Computed properties of La2Ru2Zn (Immm)

La2Ru2Zn was modelled from La2Ni2Zn (Immm) by replacing Ni by Ru.

We optimised the atoms and lattice with plane-wave r2SCAN, keeping the symmetry. For comparison we relaxed it with PBEsol.

Computing times, on virtual CPUs of a shared Intel Xeon server
Method | k-points | One run
r2SCAN | 11×11×11 | 3.1 min on 1 CPU
PBEsol | 11×11×11 | 2 min on 1 CPU
r2SCAN+rVV10 | 11×11×11 | 2 min on 1 CPU
HSE06 | 9×9×9 | 3.1 min on 8 CPUs
PBEsol+DMFT (w2dynamics) | 10×10×10 | not given
One run is the wall time to compute the 5-atom cell from scratch, at fixed geometry with those k-points, plus any analysis of its bands, orbitals and charges, which differs between methods. DMFT's k-points and times are for primitive cells, which can have fewer atoms, and one run covers its bands and all the iterations of its loop.

The plasma energy is the unscreened one, from the bands' slopes on the Fermi surface, which was sampled on a fine grid of its own, and not on the k-mesh. It is not the plasmon's energy, which is shifted by transitions between bands. Among metals that have been measured, Drude fits to optical data mostly come within 10% of such values for simple and noble metals. They are up to about 40% lower for transition metals and their compounds, and lower still for strongly correlated ones. The mean over directions is a root mean square. The product ρλ of resistivity and mean free path follows from the Fermi surface alone, which was sampled on a fine grid of its own, and not on the k-mesh. It assumes one mean free path λ for all electrons, and gives neither ρ nor λ by itself. The smaller it is, the less resistivity a thin film's or wire's surfaces add. As a guide to real films it is rough: among metals that have been measured, fits to resistivity against thickness match it for some, and are larger for most, at times tenfold. The mean over directions is a harmonic one.

data_La2Ru2Zn
_symmetry_space_group_name_H-M 'Immm'
_symmetry_Int_Tables_number 71
_cell_length_a 4.228
_cell_length_b 5.987
_cell_length_c 8.444
_cell_angle_alpha 90
_cell_angle_beta 90
_cell_angle_gamma 90
loop_
_atom_site_label
_atom_site_fract_x
_atom_site_fract_y
_atom_site_fract_z
Ru1 0 0.2561 0
Zn1 0.5 0 0
La1 0 0 0.2941

Property | r2SCAN | PBEsol
Formation energy (eV/atom) | −0.272 | −0.209
Volume per atom (Å³) | 21.38 | 20.65
Drude plasma energy (mean over directions), in eV | 3.46 | 3.52
Resistivity times mean free path, ρλ (mean over directions), in 10⁻¹⁶ Ω m² | 19.8 | 18.8

It has no band gap in r2SCAN. It has none in HSE06 either. Dynamical mean-field theory (PBEsol+DMFT in w2dynamics; U = 4.7 eV and J = 0.62 eV on Ru d; no 4f states) describes the paramagnet at 600 K. Such results depend on U and J. The paramagnet is a Fermi liquid. It has a mass enhancement of 1.2 and no large unscreened d moment.

At 0 K, PBEsol finds it unstable against strain.